Computed properties of ScMn2S3 (Immm)

This crystal was built from ScS (Fm-3m) by replacing 66.7% of the Sc by Mn in an ordered pattern.

The geometry is from PBEsol (VASP, 500 eV cutoff) under symmetry constraints. Values from the machine-learned potential PET-OMat-S follow a separate relaxation.

Computing times, on virtual CPUs of a shared server
Method | k-points | One run
PBEsol (VASP) | 10×10×10 | 2.8 min on 4 CPUs
PET-OMat-S | n/a | under 1 s on 1 CPU
One run is the wall time to compute the 6-atom cell from scratch, at fixed geometry with those k-points, plus any analysis of its bands, orbitals and charges, which differs between methods.

The formation energy's elemental references include antiferromagnetic fcc Mn and the S8 molecule. The plasma energy is the unscreened one, from the bands' slopes on the Fermi surface, which was sampled on a fine grid of its own, and not on the k-mesh. It is not the plasmon's energy, which is shifted by transitions between bands. Among metals that have been measured, Drude fits to optical data mostly come within 10% of such values for simple and noble metals. They are up to about 40% lower for transition metals and their compounds, and lower still for strongly correlated ones. The mean over directions is a root mean square. Bulk ScMn2S3 was computed with parallel spins. At its relaxed geometry under PBEsol, the lower of two antiparallel starts ends within 15 meV per magnetic atom, so the true order is left open.

Property | Method and value
Formation energy (eV/atom) | PBEsol gives −0.994, PET-OMat-S gives −1.008
Spin moment per atom (μB) | PBEsol gives 1.47
Volume per atom (Å³) | PBEsol gives 16.48, PET-OMat-S gives 17.27
Drude plasma energy (mean over directions), in eV | PBEsol gives 3.87

It has no band gap in PBEsol, and the states at the Fermi level are mainly Mn d.

At 0 K, PET-OMat-S finds no imaginary vibration in a supercell of 48 atoms. Its PBEsol energy of mixing from ScS and MnS in the Fm-3m structure is −17 meV/atom.

The crystal is orthorhombic (Immm). Its primitive cell in JSON:
{"lattice_angstrom": [[2.564, 0.0, -2.564], [0.0, 5.087, 0.0], [2.5074, -2.5435, 5.0714]], "species": ["S", "S", "S", "Mn", "Mn", "Sc"], "fractional": [[0.9959, 0.9959, 0.9918], [0.3374, 0.3374, 0.6749], [0.6667, 0.6667, 0.3333], [0.3301, 0.8301, 0.6602], [0.0032, 0.5032, 0.0065], [0.6667, 0.1667, 0.3333]]}